Relaxed structures: InGeTe3

Sheets with different numbers of (0001) layers were taken from layered InGeTe3, stacked as in the bulk. Indices refer to the conventional cell of the ordered crystal (R-3). Each sheet stands free in vacuum, and its atoms and in-plane lattice relaxed.

InGeTe3 (R-3), relaxed in rVV10 (our DFT code):
{"group": "R-3", "cell": {"a": 7.295, "c": 21.417}, "sites": [["Ge", "6c", 0, 0, 0.4423], ["In", "6c", 0, 0, 0.1671], ["Te", "18f", 0, 0.3478, 0.5911]]}

A sheet of InGeTe3 (R-3), 1 layer, relaxed in HSE06+D3 (VASP):
10
Lattice="7.1223 0 0 -3.5612 6.1681 0 0 0 16.9035" pbc="T T F"
Te 2.322 0.09 6.555
Te 5.883 1.966 6.555
Te 2.478 4.112 6.555
Ge 0 4.112 7.246
In 0 0 8.452
In 3.561 2.056 8.452
Ge 0 4.112 9.657
Te 4.8 0.09 10.349
Te 1.239 1.966 10.349
Te 4.644 4.112 10.349

A sheet of InGeTe3 (R-3), 1 layer, relaxed in rVV10 (our DFT code):
10
Lattice="7.2636 0 0 -3.6318 6.2904 0 0 0 16.9035" pbc="T T F"
Te 2.365 0.098 6.505
Te 5.997 1.999 6.505
Te 2.534 4.194 6.505
Ge 0 4.194 7.214
In 0 0 8.452
In 3.632 2.097 8.452
Ge 0 4.194 9.69
Te 4.899 0.098 10.399
Te 1.267 1.999 10.399
Te 4.73 4.194 10.399

A sheet of InGeTe3 (R-3), 1 layer, relaxed in r2SCAN+D3(BJ) (our DFT code):
10
Lattice="7.1441 0 0 -3.572 6.1869 0 0 0 16.9035" pbc="T T F"
Te 2.332 0.086 6.552
Te 5.904 1.977 6.552
Te 2.48 4.125 6.552
Ge 0 4.125 7.247
In 0 0 8.452
In 3.572 2.062 8.452
Ge 0 4.125 9.656
Te 4.812 0.086 10.352
Te 1.24 1.977 10.352
Te 4.664 4.125 10.352

A sheet of InGeTe3 (R-3), 2 layers, relaxed in HSE06+D3 (VASP):
20
Lattice="7.1197 0 0 -3.5598 6.1658 0 0 0 24.0437" pbc="T T F"
Te 2.323 0.089 6.478
Te 5.881 1.967 6.478
Te 2.476 4.11 6.478
Ge 0 4.111 7.177
In 0 0 8.373
In 3.56 2.055 8.372
Ge 0 4.111 9.587
Te 4.802 0.091 10.271
Te 1.238 1.962 10.271
Te 4.64 4.113 10.271
Te -1.238 2.149 13.773
Te 2.318 4.02 13.773
Te -1.08 6.163 13.773
Ge 0 0 14.457
In 3.56 2.055 15.672
In 0 4.111 15.671
Ge 0 0 16.867
Te 4.644 0.001 17.566
Te 1.238 2.144 17.566
Te 4.797 4.022 17.566

A sheet of InGeTe3 (R-3), 2 layers, relaxed in rVV10 (our DFT code):
20
Lattice="7.2774 0 0 -3.6387 6.3024 0 0 0 24.0437" pbc="T T F"
Te 2.372 0.096 6.491
Te 6.009 2.006 6.491
Te 2.536 4.201 6.491
Ge 0 4.202 7.2
In 0 0 8.438
In 3.639 2.101 8.436
Ge 0 4.202 9.674
Te 4.908 0.092 10.39
Te 1.265 2.006 10.39
Te 4.743 4.204 10.39
Te -1.265 2.196 13.654
Te 2.369 4.109 13.654
Te -1.105 6.3 13.654
Ge 0 0 14.37
In 3.639 2.101 15.607
In 0 4.202 15.606
Ge 0 0 16.844
Te 4.741 0.001 17.553
Te 1.269 2.196 17.553
Te 4.906 4.106 17.553

A sheet of InGeTe3 (R-3), 2 layers, relaxed in r2SCAN+D3(BJ) (our DFT code):
20
Lattice="7.1438 0 0 -3.5719 6.1867 0 0 0 24.0437" pbc="T T F"
Te 2.336 0.084 6.515
Te 5.903 1.981 6.515
Te 2.477 4.121 6.515
Ge 0 4.124 7.222
In 0 0 8.407
In 3.572 2.062 8.413
Ge 0 4.124 9.631
Te 4.818 0.086 10.315
Te 1.237 1.971 10.315
Te 4.66 4.13 10.315
Te -1.237 2.154 13.729
Te 2.325 4.039 13.729
Te -1.088 6.181 13.729
Ge 0 0 14.413
In 3.572 2.062 15.631
In 0 4.124 15.637
Ge 0 0 16.821
Te 4.667 0.003 17.529
Te 1.241 2.143 17.529
Te 4.808 4.04 17.529
